Relaxed structures: Ti3Ga

In Ti3Ga, one Ga atom in 8 was replaced by Al or Ge. All runs used one cell of 32 atoms, in which the atoms and the lattice relaxed.

Ti3Ga (Pm-3n), relaxed in HSEsol:
{"group": "Pm-3n", "cell": {"a": 5.009}, "sites": [["Ga", "2a", 0, 0, 0], ["Ti", "6d", 0, 0.25, 0.5]]}

Ti3Ga (Pm-3n), relaxed in HSE06:
{"group": "Pm-3n", "cell": {"a": 5.057}, "sites": [["Ga", "2a", 0, 0, 0], ["Ti", "6d", 0, 0.25, 0.5]]}

Al substituting for Ga in Ti3Ga (Pm-3n), 1 in 8, relaxed in r2SCAN:
{"group": "Im-3", "cell": {"a": 10.123}, "sites": [["Al", "2a", 0, 0, 0], ["Ga", "6b", 0, 0, 0.5], ["Ga", "8c", 0.25, 0.25, 0.25], ["Ti", "24g", 0, 0.1257, 0.2505], ["Ti", "24g", 0, 0.3755, 0.2502]]}

Al substituting for Ga in Ti3Ga (Pm-3n), 1 in 8, relaxed in PBEsol:
{"group": "Im-3", "cell": {"a": 10.025}, "sites": [["Al", "2a", 0, 0, 0], ["Ga", "6b", 0, 0, 0.5], ["Ga", "8c", 0.25, 0.25, 0.25], ["Ti", "24g", 0, 0.1256, 0.2509], ["Ti", "24g", 0, 0.3753, 0.2502]]}

Al substituting for Ga in Ti3Ga (Pm-3n), 1 in 8, relaxed in r2SCAN+D3(BJ):
{"group": "Im-3", "cell": {"a": 10.05}, "sites": [["Al", "2a", 0, 0, 0], ["Ga", "6b", 0, 0, 0.5], ["Ga", "8c", 0.25, 0.25, 0.25], ["Ti", "24g", 0, 0.1257, 0.2506], ["Ti", "24g", 0, 0.3754, 0.2502]]}

Al substituting for Ga in Ti3Ga (Pm-3n), 1 in 8, relaxed in HSEsol:
{"group": "Im-3", "cell": {"a": 10.03}, "sites": [["Al", "2a", 0, 0, 0], ["Ga", "6b", 0, 0, 0.5], ["Ga", "8c", 0.25, 0.25, 0.25], ["Ti", "24g", 0, 0.1259, 0.2504], ["Ti", "24g", 0, 0.3757, 0.2501]]}

Al substituting for Ga in Ti3Ga (Pm-3n), 1 in 8, relaxed in HSE06:
{"group": "Im-3", "cell": {"a": 10.126}, "sites": [["Al", "2a", 0, 0, 0], ["Ga", "6b", 0, 0, 0.5], ["Ga", "8c", 0.25, 0.25, 0.25], ["Ti", "24g", 0, 0.1257, 0.2502], ["Ti", "24g", 0, 0.3756, 0.2501]]}

Ge substituting for Ga in Ti3Ga (Pm-3n), 1 in 8, relaxed in r2SCAN:
{"group": "Im-3", "cell": {"a": 10.106}, "sites": [["Ga", "6b", 0, 0, 0.5], ["Ga", "8c", 0.25, 0.25, 0.25], ["Ge", "2a", 0, 0, 0], ["Ti", "24g", 0, 0.1255, 0.2487], ["Ti", "24g", 0, 0.3754, 0.2501]]}

Ge substituting for Ga in Ti3Ga (Pm-3n), 1 in 8, relaxed in PBEsol:
{"group": "Im-3", "cell": {"a": 10.008}, "sites": [["Ga", "6b", 0, 0, 0.5], ["Ga", "8c", 0.25, 0.25, 0.25], ["Ge", "2a", 0, 0, 0], ["Ti", "24g", 0, 0.1255, 0.2487], ["Ti", "24g", 0, 0.3753, 0.2502]]}

Ge substituting for Ga in Ti3Ga (Pm-3n), 1 in 8, relaxed in r2SCAN+D3(BJ):
{"group": "Im-3", "cell": {"a": 10.033}, "sites": [["Ga", "6b", 0, 0, 0.5], ["Ga", "8c", 0.25, 0.25, 0.25], ["Ge", "2a", 0, 0, 0], ["Ti", "24g", 0, 0.1256, 0.2488], ["Ti", "24g", 0, 0.3754, 0.2501]]}

Ge substituting for Ga in Ti3Ga (Pm-3n), 1 in 8, relaxed in HSEsol:
{"group": "Im-3", "cell": {"a": 10.012}, "sites": [["Ga", "6b", 0, 0, 0.5], ["Ga", "8c", 0.25, 0.25, 0.25], ["Ge", "2a", 0, 0, 0], ["Ti", "24g", 0, 0.1263, 0.2468], ["Ti", "24g", 0, 0.3762, 0.2503]]}

Ge substituting for Ga in Ti3Ga (Pm-3n), 1 in 8, relaxed in HSE06:
{"group": "Im-3", "cell": {"a": 10.112}, "sites": [["Ga", "6b", 0, 0, 0.5], ["Ga", "8c", 0.25, 0.25, 0.25], ["Ge", "2a", 0, 0, 0], ["Ti", "24g", 0, 0.1268, 0.2454], ["Ti", "24g", 0, 0.3768, 0.2507]]}
